Crystal record: Rb2NaCaF6 (Fm-3m)

Rb2NaCaF6 was modelled from Rb2NaMgF6 (Fm-3m) by replacing Mg by Ca.

Method
r2SCAN: meta-GGA DFT (our DFT code), gave the structure
HSE06: hybrid DFT (our DFT code), relaxed for itself
PBEsol: plane-wave DFT (our DFT code), relaxed for itself
PET-MAD-S 1.6: machine-learned potential, relaxed for itself

Computing times, on virtual CPUs of a shared AMD EPYC server
Method | k-points | One run
r2SCAN (our DFT code) | 6×6×6 | 21 s on 1 CPU
PBEsol (our DFT code) | 6×6×6 | 14 s on 1 CPU
mBEEF (VASP) | 6×6×6 | not given
LAK (VASP) | 6×6×6 | not given
HSE06 (our DFT code) | 6×6×6 | 41 s on 4 CPUs
PET-MAD-S 1.6 | n/a | 1.1 s on 1 CPU
One run is the wall time to compute the 10-atom cell from scratch, at fixed geometry with those k-points, plus any analysis of its bands, orbitals and charges, which differs between methods.

HSE06 tends to make a metal's bands too wide and its moments too large, so a GGA is often nearer to measurement. The density of states is a broadened average over interpolated bands, and can be 20% or more from the value at the Fermi level itself. A review of the runs doubts the density of states, as the average over energy may be far from the value at the Fermi level itself, and can even change the other way.

Properties
Property | r2SCAN | HSE06 | PBEsol | PET-MAD-S 1.6
Formation energy (eV/atom) | −2.969 | −2.725 | −2.759 | −3.033
Volume per atom (Å³) | 17.32 | 17.95 | 17.39 | 17.30
Bulk modulus (GPa) | n/a | 33 | 34 | 36
Density of states at E_F (states/eV per atom) | 2.05 | 1.34 | 2.05 | n/a
Shear modulus (GPa) | n/a | 8 | 14 | 14
Debye temperature from elasticity (K) | n/a | 200 | 261 | 268
Highest phonon at Γ (cm⁻¹) | 409 | 393 | 399 | 417

It has no band gap in r2SCAN, and the states at the Fermi level are mainly F p. It has none in HSE06 either.

Stability
At 0 K, r2SCAN finds it unstable, with imaginary vibration at the zone centre (down to 35i cm⁻¹).

Structure
The crystal is cubic, Fm-3m (No. 225), with a = 8.849 Å. Its sites are F 24e (0, 0, 0.250); Na 4a (0, 0, 0); Ca 4b (0, 0, 1/2); Rb 8c (1/4, 1/4, 1/4).